Relaxed structures: HAlO2

In HAlO2, one O atom in 16 was replaced by N, F or P. All runs used one cell of 32 atoms, in which the atoms and the lattice relaxed.

N substituting for O in HAlO2 (Pa-3), 1 in 16, spin-polarized, relaxed in r2SCAN:
{"group": "R3", "cell": {"a": 6.781, "c": 16.508}, "sites": [["Al", "3a", 0, 0, 0.4956], ["Al", "3a", 0, 0, 0.9958], ["Al", "9b", 0.1581, 0.3357, 0.335], ["Al", "9b", 0.1621, 0.3419, 0.8345], ["H", "3a", 0, 0, 0.2575], ["H", "3a", 0, 0, 0.7595], ["H", "9b", 0.0108, 0.523, 0.2471], ["H", "9b", 0.0132, 0.5219, 0.748], ["N", "3a", 0, 0, 0.6743], ["O", "3a", 0, 0, 0.1791], ["O", "3a", 0, 0, 0.3231], ["O", "3a", 0, 0, 0.8212], ["O", "9b", 0.0268, 0.263, 0.4414], ["O", "9b", 0.0283, 0.2619, 0.9397], ["O", "9b", 0.0964, 0.6932, 0.2255], ["O", "9b", 0.0994, 0.6919, 0.7269]]}

N substituting for O in HAlO2 (Pa-3), 1 in 16, spin-polarized, relaxed in PBEsol:
{"group": "R3", "cell": {"a": 6.781, "c": 16.496}, "sites": [["Al", "3a", 0, 0, 0.4988], ["Al", "3a", 0, 0, 0.9985], ["Al", "9b", 0.1647, 0.3355, 0.3344], ["Al", "9b", 0.167, 0.3406, 0.8334], ["H", "3a", 0, 0, 0.2546], ["H", "3a", 0, 0, 0.7549], ["H", "9b", 0.0018, 0.5054, 0.2489], ["H", "9b", 0.0051, 0.5071, 0.7493], ["N", "3a", 0, 0, 0.6748], ["O", "3a", 0, 0, 0.1788], ["O", "3a", 0, 0, 0.3228], ["O", "3a", 0, 0, 0.8202], ["O", "9b", 0.0257, 0.2627, 0.4413], ["O", "9b", 0.0263, 0.2604, 0.9391], ["O", "9b", 0.0954, 0.6919, 0.2257], ["O", "9b", 0.098, 0.6895, 0.7267]]}

F substituting for O in HAlO2 (Pa-3), 1 in 16, spin-polarized, relaxed in r2SCAN:
32
Lattice="4.7274 3.3209 3.4502 4.9405 -3.5206 -3.5545 4.7982 3.3035 -3.5388" pbc="T T T"
O 10.408 0.52 -5.34
Al 7.247 1.53 -5.273
Al 9.65 -0.091 -3.662
O 6.615 -1.196 -3.564
H 7.179 -0.359 -3.594
O 8.009 0.905 -3.626
Al 4.801 0.038 -3.499
H 12.128 3.236 -3.499
Al 4.832 3.271 -3.42
Al 9.617 3.087 -3.131
O 10.427 1.422 -2.812
O 5.554 1.606 -2.757
O 12.661 3.192 -2.679
O 7.899 3.244 -2.46
O 4.071 -0.835 -2.04
H 4.746 -1.567 -1.867
Al 7.23 1.575 -1.949
Al 7.185 4.848 -1.822
H 9.572 1.38 -1.647
O 10.341 3.895 -1.649
H 4.676 1.601 -1.489
F 6.84 -0.177 -1.408
O 1.787 -0.054 -1.005
O 8.923 1.44 -0.873
O 3.951 1.872 -0.857
H 2.399 -0.038 -0.183
O 6.483 2.241 -0.063
H 7.073 3.081 -0.076
O 7.857 4.317 -0.093
Al 7.113 4.951 1.608
H 4.746 1.796 1.695
O 4.129 2.597 1.67

F substituting for O in HAlO2 (Pa-3), 1 in 16, spin-polarized, relaxed in PBEsol:
32
Lattice="4.7378 3.3363 3.4209 4.9297 -3.5037 -3.5266 4.8102 3.3218 -3.5136" pbc="T T T"
O 10.404 0.557 -5.309
Al 7.248 1.562 -5.239
H 7.202 -0.279 -3.564
Al 9.659 -0.088 -3.613
O 7.987 0.9 -3.583
O 6.609 -1.154 -3.544
Al 4.817 0.002 -3.473
H 12.111 3.26 -3.471
Al 4.835 3.293 -3.437
Al 9.618 3.179 -3.228
O 10.406 1.471 -2.798
O 5.543 1.62 -2.725
O 12.681 3.226 -2.65
O 7.906 3.278 -2.48
O 4.095 -0.821 -1.941
Al 12.046 1.479 -1.908
Al 7.236 1.618 -1.905
H 4.772 -1.625 -1.83
Al 7.205 4.882 -1.82
H 9.593 1.461 -1.683
O 10.333 3.947 -1.665
H 4.708 1.636 -1.566
F 6.828 -0.155 -1.38
O 1.764 -0.047 -0.999
O 8.933 1.506 -0.859
O 3.982 1.825 -0.832
H 2.391 -0.035 -0.143
O 6.501 2.278 -0.07
H 7.112 3.164 -0.072
O 7.86 4.315 -0.088
H 4.767 1.759 1.711
O 4.131 2.607 1.677

P substituting for O in HAlO2 (Pa-3), 1 in 16, spin-polarized, relaxed in r2SCAN:
{"group": "R3", "cell": {"a": 6.993, "c": 17.374}, "sites": [["Al", "3a", 0, 0, 0.0022], ["Al", "3a", 0, 0, 0.5085], ["Al", "9b", 0.0032, 0.4902, 0.4985], ["Al", "9b", 0.1208, 0.3711, 0.3264], ["H", "3a", 0, 0, 0.2337], ["H", "3a", 0, 0, 0.7566], ["H", "9b", 0.1353, 0.7863, 0.0908], ["H", "9b", 0.1504, 0.7812, 0.5807], ["O", "3a", 0, 0, 0.1761], ["O", "3a", 0, 0, 0.6717], ["O", "3a", 0, 0, 0.8141], ["O", "9b", 0.0181, 0.7546, 0.4545], ["O", "9b", 0.0419, 0.7967, 0.9325], ["O", "9b", 0.094, 0.4112, 0.2243], ["O", "9b", 0.1216, 0.4083, 0.7262], ["P", "3a", 0, 0, 0.3355]]}

P substituting for O in HAlO2 (Pa-3), 1 in 16, spin-polarized, relaxed in PBEsol:
{"group": "R3", "cell": {"a": 6.992, "c": 17.199}, "sites": [["Al", "3a", 0, 0, 0.002], ["Al", "3a", 0, 0, 0.5063], ["Al", "9b", 0.0028, 0.4909, 0.4991], ["Al", "9b", 0.1304, 0.3686, 0.3279], ["H", "3a", 0, 0, 0.2353], ["H", "3a", 0, 0, 0.7563], ["H", "9b", 0.139, 0.7945, 0.0892], ["H", "9b", 0.1537, 0.7903, 0.5805], ["O", "3a", 0, 0, 0.1758], ["O", "3a", 0, 0, 0.673], ["O", "3a", 0, 0, 0.8159], ["O", "9b", 0.0194, 0.754, 0.4514], ["O", "9b", 0.0374, 0.7894, 0.9341], ["O", "9b", 0.0945, 0.4115, 0.224], ["O", "9b", 0.1166, 0.4081, 0.7269], ["P", "3a", 0, 0, 0.3359]]}
